Relaxed structures: Ta3NbC4

A uniaxial stress strained Ta3NbC4 along [001]. Positive strain is tensile. Indices refer to the conventional cell of the ordered crystal (C2/m). On the cubic axes of the simpler crystal in which Nb and Ta aren't told apart, [001] is of the type <211>. The atoms and the rest of the lattice relaxed, so that the only stress is the imposed one.

Ta3NbC4 (C2/m), -0.5% uniaxial strain along [001], relaxed in r2SCAN (VASP):
{"group": "C2/m", "cell": {"a": 10.5, "b": 3.164, "c": 5.45, "beta": 99.92}, "sites": [["C", "4i", 0.1256, 0.5, 0.8775], ["C", "4i", 0.1266, 0, 0.3732], ["Nb", "2d", 0, 0.5, 0.5], ["Ta", "2a", 0, 0, 0], ["Ta", "4i", 0.2488, 0, 0.7486]]}

Ta3NbC4 (C2/m), -0.5% uniaxial strain along [001], relaxed in PBE (VASP):
{"group": "C2/m", "cell": {"a": 10.52, "b": 3.17, "c": 5.461, "beta": 99.91}, "sites": [["C", "4i", 0.1255, 0.5, 0.8771], ["C", "4i", 0.1263, 0, 0.3735], ["Nb", "2d", 0, 0.5, 0.5], ["Ta", "2a", 0, 0, 0], ["Ta", "4i", 0.2489, 0, 0.7487]]}

Ta3NbC4 (C2/m), +0.5% uniaxial strain along [001], relaxed in r2SCAN (VASP):
{"group": "C2/m", "cell": {"a": 10.477, "b": 3.158, "c": 5.505, "beta": 100.17}, "sites": [["C", "4i", 0.1257, 0.5, 0.8778], ["C", "4i", 0.1266, 0, 0.373], ["Nb", "2d", 0, 0.5, 0.5], ["Ta", "2a", 0, 0, 0], ["Ta", "4i", 0.2486, 0, 0.7482]]}

Ta3NbC4 (C2/m), +0.5% uniaxial strain along [001], relaxed in PBE (VASP):
{"group": "C2/m", "cell": {"a": 10.497, "b": 3.164, "c": 5.515, "beta": 100.17}, "sites": [["C", "4i", 0.1255, 0.5, 0.8773], ["C", "4i", 0.1263, 0, 0.3733], ["Nb", "2d", 0, 0.5, 0.5], ["Ta", "2a", 0, 0, 0], ["Ta", "4i", 0.2487, 0, 0.7484]]}

Ta3NbC4 (C2/m), +1% uniaxial strain along [001], relaxed in r2SCAN (VASP):
{"group": "C2/m", "cell": {"a": 10.466, "b": 3.155, "c": 5.533, "beta": 100.29}, "sites": [["C", "4i", 0.1257, 0.5, 0.8779], ["C", "4i", 0.1266, 0, 0.3728], ["Nb", "2d", 0, 0.5, 0.5], ["Ta", "2a", 0, 0, 0], ["Ta", "4i", 0.2485, 0, 0.748]]}

Ta3NbC4 (C2/m), +1% uniaxial strain along [001], relaxed in PBE (VASP):
{"group": "C2/m", "cell": {"a": 10.485, "b": 3.161, "c": 5.543, "beta": 100.29}, "sites": [["C", "4i", 0.1256, 0.5, 0.8774], ["C", "4i", 0.1262, 0, 0.3732], ["Nb", "2d", 0, 0.5, 0.5], ["Ta", "2a", 0, 0, 0], ["Ta", "4i", 0.2486, 0, 0.7482]]}

Ta3NbC4 (C2/m), +1% uniaxial strain along [001], other dimensions held, relaxed in r2SCAN (VASP):
{"group": "C2/m", "cell": {"a": 10.492, "b": 3.161, "c": 5.533, "beta": 100.15}, "sites": [["C", "4i", 0.1257, 0.5, 0.8779], ["C", "4i", 0.1266, 0, 0.3728], ["Nb", "2d", 0, 0.5, 0.5], ["Ta", "2a", 0, 0, 0], ["Ta", "4i", 0.2485, 0, 0.748]]}

Ta3NbC4 (C2/m), +1% uniaxial strain along [001], other dimensions held, relaxed in PBE (VASP):
{"group": "C2/m", "cell": {"a": 10.512, "b": 3.167, "c": 5.543, "beta": 100.14}, "sites": [["C", "4i", 0.1256, 0.5, 0.8774], ["C", "4i", 0.1263, 0, 0.3732], ["Nb", "2d", 0, 0.5, 0.5], ["Ta", "2a", 0, 0, 0], ["Ta", "4i", 0.2486, 0, 0.7482]]}
